Relaxed structures: Zr2TaMoC4

In Zr2TaMoC4, a fraction x of the Ta atoms was replaced by Hf. Every composition used one cell of 16 atoms with 2 of these sites, and the atoms and the lattice relaxed.

Zr2TaMoC4 (P2/m), relaxed in r2SCAN (VASP):
{"group": "P2/m", "cell": {"a": 5.567, "b": 3.209, "c": 5.594, "beta": 109.46}, "sites": [["C", "2m", 0.2442, 0, 0.7365], ["C", "2n", 0.2552, 0.5, 0.2649], ["Mo", "1g", 0.5, 0, 0.5], ["Ta", "1f", 0, 0.5, 0.5], ["Zr", "1a", 0, 0, 0], ["Zr", "1e", 0.5, 0.5, 0]]}

Zr2TaMoC4 (P2/m), relaxed in PBEsol (GPAW):
{"group": "P2/m", "cell": {"a": 5.519, "b": 3.182, "c": 5.547, "beta": 109.41}, "sites": [["C", "2m", 0.2455, 0, 0.737], ["C", "2n", 0.2559, 0.5, 0.2646], ["Mo", "1g", 0.5, 0, 0.5], ["Ta", "1f", 0, 0.5, 0.5], ["Zr", "1a", 0, 0, 0], ["Zr", "1e", 0.5, 0.5, 0]]}

Zr4HfTaMo2C8 (C2/m), relaxed in PBEsol (GPAW):
{"group": "C2/m", "cell": {"a": 11.099, "b": 6.404, "c": 6.42, "beta": 125.21}, "sites": [["C", "4i", 0.2457, 0, 0.7352], ["C", "4i", 0.2492, 0.5, 0.7379], ["C", "8j", 0.0049, 0.2462, 0.2604], ["Hf", "2d", 0, 0.5, 0.5], ["Mo", "4f", 0.25, 0.25, 0.5], ["Ta", "2c", 0, 0, 0.5], ["Zr", "2a", 0, 0, 0], ["Zr", "2b", 0, 0.5, 0], ["Zr", "4e", 0.25, 0.25, 0]]}

Zr2HfMoC4 (P2/m), relaxed in r2SCAN (VASP):
{"group": "P2/m", "cell": {"a": 5.621, "b": 3.245, "c": 5.621, "beta": 109.21}, "sites": [["C", "2m", 0.2526, 0, 0.7413], ["C", "2n", 0.2595, 0.5, 0.2624], ["Hf", "1f", 0, 0.5, 0.5], ["Mo", "1g", 0.5, 0, 0.5], ["Zr", "1a", 0, 0, 0], ["Zr", "1e", 0.5, 0.5, 0]]}

Zr2HfMoC4 (P2/m), relaxed in PBEsol (GPAW):
{"group": "P2/m", "cell": {"a": 5.577, "b": 3.219, "c": 5.578, "beta": 109.22}, "sites": [["C", "2m", 0.2577, 0, 0.7457], ["C", "2n", 0.2618, 0.5, 0.2603], ["Hf", "1e", 0.5, 0.5, 0], ["Mo", "1g", 0.5, 0, 0.5], ["Zr", "1a", 0, 0, 0], ["Zr", "1f", 0, 0.5, 0.5]]}
